Relaxed structures: Sc2PtPdGa4

Films of Sc2PtPdGa4 with (010) faces were cut to different thicknesses. Each has the bulk's composition, and bare surfaces. Indices refer to the conventional cell of the ordered crystal (Amm2). The in-plane lattice was held at the bulk's, and all atoms relaxed.

Sc2PtPdGa4 (Amm2), relaxed in PBEsol:
{"group": "Amm2", "cell": {"a": 6.432, "b": 4.221, "c": 9.732}, "sites": [["Ga", "4c", 0.2004, 0, 0.7095], ["Ga", "4c", 0.2966, 0, 0.4539], ["Pd", "2a", 0, 0, 0.2828], ["Pt", "2b", 0.5, 0, 0.8808], ["Sc", "2a", 0, 0, 0.9975], ["Sc", "2b", 0.5, 0, 0.167]]}

The (010) surface of Sc2PtPdGa4 (Amm2), 4.2 Å film, relaxed in r2SCAN:
16
Lattice="6.4853 0 0 0 9.7826 0 0 0 15.1104" pbc="T T F"
Ga 1.981 0.507 6.268
Ga 4.504 0.507 6.268
Pd 0 2.172 6.423
Ga 1.254 7.65 6.369
Ga 5.231 7.65 6.369
Pt 3.243 6.019 6.559
Sc 3.243 3.2 6.82
Sc 0 5.02 6.904
Sc 0 0.129 8.206
Sc 3.243 8.091 8.291
Pt 3.243 1.127 8.551
Ga 1.254 2.758 8.742
Ga 5.231 2.758 8.742
Pd 0 7.063 8.688
Ga 1.981 5.398 8.842
Ga 4.504 5.398 8.842

The (010) surface of Sc2PtPdGa4 (Amm2), 4.2 Å film, relaxed in PBEsol:
16
Lattice="6.4325 0 0 0 9.7318 0 0 0 15.1104" pbc="T T F"
Ga 1.954 0.505 6.255
Ga 4.478 0.505 6.255
Ga 1.253 7.611 6.349
Ga 5.179 7.611 6.349
Pd 0 2.174 6.455
Pt 3.216 5.971 6.577
Sc 3.216 3.183 6.824
Sc 0 4.994 6.899
Sc 0 0.128 8.211
Sc 3.216 8.048 8.287
Pt 3.216 1.105 8.533
Pd 0 7.039 8.656
Ga 1.253 2.746 8.761
Ga 5.179 2.746 8.761
Ga 1.954 5.37 8.856
Ga 4.478 5.37 8.856

The (010) surface of Sc2PtPdGa4 (Amm2), 6.3 Å film, relaxed in r2SCAN:
24
Lattice="6.4853 0 0 0 9.7826 0 0 0 17.2209" pbc="T T F"
Ga 1.913 0.548 6.388
Ga 4.572 0.548 6.388
Ga 1.299 7.726 6.365
Ga 5.186 7.726 6.365
Pd 0 2.23 6.52
Sc 0 5.074 6.484
Sc 3.243 3.254 6.644
Pt 3.243 6.072 6.611
Pt 3.243 1.034 8.61
Ga 1.312 2.71 8.61
Ga 5.173 2.71 8.61
Ga 1.902 5.227 8.61
Ga 4.583 5.227 8.61
Pd 0 6.931 8.61
Sc 3.243 8.101 8.61
Sc 0 9.655 8.61
Sc 3.243 3.254 10.577
Pt 3.243 6.072 10.61
Pd 0 2.23 10.701
Sc 0 5.074 10.737
Ga 1.913 0.548 10.833
Ga 4.572 0.548 10.833
Ga 1.299 7.726 10.856
Ga 5.186 7.726 10.856

The (010) surface of Sc2PtPdGa4 (Amm2), 6.3 Å film, relaxed in PBEsol:
24
Lattice="6.4325 0 0 0 9.7318 0 0 0 17.2209" pbc="T T F"
Ga 1.894 0.529 6.395
Ga 4.539 0.529 6.395
Ga 1.295 7.67 6.376
Ga 5.137 7.67 6.376
Pd 0 2.208 6.53
Sc 0 5.017 6.512
Sc 3.216 3.239 6.641
Pt 3.216 6.017 6.604
Pt 3.216 1.047 8.61
Ga 1.305 2.735 8.61
Ga 5.128 2.735 8.61
Ga 1.875 5.229 8.61
Ga 4.557 5.229 8.61
Pd 0 6.943 8.61
Sc 3.216 8.066 8.61
Sc 0 9.653 8.61
Sc 3.216 3.239 10.58
Pt 3.216 6.017 10.616
Pd 0 2.208 10.691
Sc 0 5.017 10.709
Ga 1.894 0.529 10.826
Ga 4.539 0.529 10.826
Ga 1.295 7.67 10.845
Ga 5.137 7.67 10.845

The (010) surface of Sc2PtPdGa4 (Amm2), 8.4 Å film, relaxed in r2SCAN:
32
Lattice="6.4853 0 0 0 9.7826 0 0 0 19.3313" pbc="T T F"
Ga 1.98 0.54 6.42
Ga 4.505 0.54 6.42
Ga 1.272 7.667 6.423
Ga 5.214 7.667 6.423
Pd 0 2.141 6.459
Sc 3.243 3.249 6.571
Sc 0 4.997 6.56
Pt 3.243 6.056 6.552
Ga 1.304 2.822 8.536
Ga 5.181 2.822 8.536
Sc 3.243 8.172 8.54
Sc 0 9.764 8.489
Ga 1.901 5.314 8.586
Ga 4.585 5.314 8.586
Pt 3.243 1.168 8.734
Pd 0 6.995 8.728
Pd 0 2.103 10.603
Pt 3.243 6.06 10.597
Ga 1.901 0.423 10.745
Ga 4.585 0.423 10.745
Sc 3.243 3.281 10.791
Sc 0 4.873 10.843
Ga 1.304 7.714 10.795
Ga 5.181 7.714 10.795
Sc 0 0.106 12.772
Pt 3.243 1.165 12.78
Sc 3.243 8.14 12.76
Ga 1.272 2.776 12.908
Ga 5.214 2.776 12.908
Ga 1.98 5.431 12.911
Ga 4.505 5.431 12.911
Pd 0 7.032 12.873

The (010) surface of Sc2PtPdGa4 (Amm2), 8.4 Å film, relaxed in PBEsol:
32
Lattice="6.4325 0 0 0 9.7318 0 0 0 19.3313" pbc="T T F"
Ga 1.952 0.533 6.415
Ga 4.48 0.533 6.415
Ga 1.27 7.631 6.427
Ga 5.163 7.631 6.427
Pd 0 2.144 6.475
Sc 3.216 3.238 6.589
Sc 0 4.96 6.575
Pt 3.216 6.012 6.563
Sc 0 0 8.497
Ga 1.299 2.811 8.553
Ga 5.134 2.811 8.553
Ga 1.877 5.286 8.601
Ga 4.555 5.286 8.601
Sc 3.216 8.112 8.555
Pt 3.216 1.146 8.714
Pd 0 6.975 8.713
Pd 0 2.109 10.618
Pt 3.216 6.012 10.618
Ga 1.877 0.42 10.73
Ga 4.555 0.42 10.73
Sc 3.216 3.246 10.777
Sc 0 4.866 10.835
Ga 1.299 7.677 10.778
Ga 5.134 7.677 10.778
Sc 3.216 8.104 12.742
Sc 0 0.094 12.756
Pt 3.216 1.146 12.768
Ga 1.27 2.765 12.904
Ga 5.163 2.765 12.904
Ga 1.952 5.399 12.917
Ga 4.48 5.399 12.917
Pd 0 7.01 12.856

The (010) surface of Sc2PtPdGa4 (Amm2), 10.6 Å film, relaxed in r2SCAN:
40
Lattice="6.4853 0 0 0 9.7826 0 0 0 21.4417" pbc="T T F"
Ga 1.967 0.558 6.394
Ga 4.519 0.558 6.394
Ga 1.283 7.658 6.397
Ga 5.202 7.658 6.397
Pd 0 2.16 6.485
Sc 3.243 3.259 6.604
Sc 0 4.981 6.598
Pt 3.243 6.047 6.566
Sc 3.243 8.182 8.536
Sc 0 9.771 8.504
Ga 1.288 2.823 8.59
Ga 5.197 2.823 8.59
Ga 1.922 5.335 8.624
Ga 4.564 5.335 8.624
Pt 3.243 1.181 8.691
Pd 0 6.994 8.666
Ga 1.894 0.399 10.721
Ga 4.592 0.399 10.721
Pd 0 2.097 10.721
Sc 3.243 3.236 10.721
Sc 0 4.893 10.721
Pt 3.243 6.044 10.721
Ga 1.322 7.736 10.721
Ga 5.164 7.736 10.721
Pt 3.243 1.181 12.75
Ga 1.922 5.335 12.818
Ga 4.564 5.335 12.818
Pd 0 6.994 12.776
Ga 1.288 2.823 12.851
Ga 5.197 2.823 12.851
Sc 3.243 8.182 12.905
Sc 0 9.771 12.938
Sc 3.243 3.259 14.837
Sc 0 4.981 14.844
Pt 3.243 6.047 14.876
Ga 1.967 0.558 15.048
Ga 4.519 0.558 15.048
Pd 0 2.16 14.957
Ga 1.283 7.658 15.045
Ga 5.202 7.658 15.045

The (010) surface of Sc2PtPdGa4 (Amm2), 10.6 Å film, relaxed in PBEsol:
40
Lattice="6.4325 0 0 0 9.7318 0 0 0 21.4417" pbc="T T F"
Ga 1.94 0.548 6.405
Ga 4.492 0.548 6.405
Ga 1.28 7.624 6.411
Ga 5.153 7.624 6.411
Pd 0 2.161 6.503
Sc 3.216 3.246 6.624
Sc 0 4.95 6.611
Pt 3.216 6.003 6.572
Sc 0 0.003 8.522
Ga 1.285 2.811 8.604
Ga 5.148 2.811 8.604
Ga 1.899 5.304 8.632
Ga 4.534 5.304 8.632
Sc 3.216 8.121 8.552
Pt 3.216 1.158 8.688
Pd 0 6.972 8.663
Ga 1.873 0.4 10.721
Ga 4.56 0.4 10.721
Pd 0 2.098 10.721
Sc 3.216 3.215 10.721
Sc 0 4.876 10.721
Pt 3.216 6.008 10.721
Ga 1.312 7.697 10.721
Ga 5.121 7.697 10.721
Pt 3.216 1.158 12.754
Ga 1.285 2.811 12.838
Ga 5.148 2.811 12.838
Ga 1.899 5.304 12.81
Ga 4.534 5.304 12.81
Pd 0 6.972 12.779
Sc 0 0.003 12.92
Sc 3.216 8.121 12.889
Sc 3.216 3.246 14.818
Sc 0 4.95 14.83
Pd 0 2.161 14.939
Pt 3.216 6.003 14.869
Ga 1.94 0.548 15.037
Ga 4.492 0.548 15.037
Ga 1.28 7.624 15.03
Ga 5.153 7.624 15.03
